Zr3Mo2WN6 (P3m1)

Zr3Mo2WN6 was built from Hf3Mo2CrN6 (P3m1; itself made from MoN by substitution) by replacing Hf by Zr, then replacing Cr by W.

How was it computed?
The geometry is from PBEsol (420 eV cutoff) under symmetry constraints. Values from the machine-learned potential SevenNet-l3i5 follow a separate relaxation.

Computing times, on virtual CPUs of a shared Intel Xeon (Granite Rapids) server
Method | k-points | One run
PBEsol | 12×12×2 | 93 s on 1 CPU
r2SCAN | 12×12×2 | 4.6 min on 1 CPU
HSE06 | 7×7×1 | 2.1 min on 2 CPUs
SevenNet-l3i5 | n/a | under 1 s on 1 CPU
One run is the wall time to compute the 12-atom cell from scratch, at fixed geometry with those k-points, plus any analysis of its bands, orbitals and charges, which differs between methods.

A machine-learned potential finds that this structure, once disturbed, distorts and gains at least 23 meV per atom. The density of states is a broadened average over interpolated bands, and can be 20% or more from the value at the Fermi level itself.

What does the calculation predict?
Formation energy (eV/atom): PBEsol gives −0.968, SevenNet-l3i5 gives −0.806
Volume per atom (Å³): PBEsol gives 10.88, SevenNet-l3i5 gives 11.33
Bulk modulus (GPa): SevenNet-l3i5 gives 278
Density of states within 0.4 eV of E_F (states/eV per atom): PBEsol gives 0.39

It has no band gap in PBEsol, and the states at the Fermi level are mainly Zr d and Mo d.

What is known of its stability?
At 0 K, SevenNet-l3i5 finds it unstable, with imaginary vibration in a supercell of 48 atoms (down to 122i cm⁻¹).

Where are the atoms?
The crystal is trigonal (P3m1). Its primitive cell in extended XYZ format, in Å:
12
Lattice="1.4724 2.5502 0 1.4724 -2.5502 0 0 0 -17.3841" pbc="T T T"
N 1.472 0.85 -1.631
N 1.472 -0.85 -4.343
N 1.472 0.85 -7.116
N 1.472 -0.85 -10.188
N 1.472 0.85 -12.917
N 1.472 -0.85 -15.946
W 0 0 -2.975
Mo 0 0 -5.769
Mo 0 0 -11.559
Zr 0 0 -0.046
Zr 0 0 -8.665
Zr 0 0 -14.456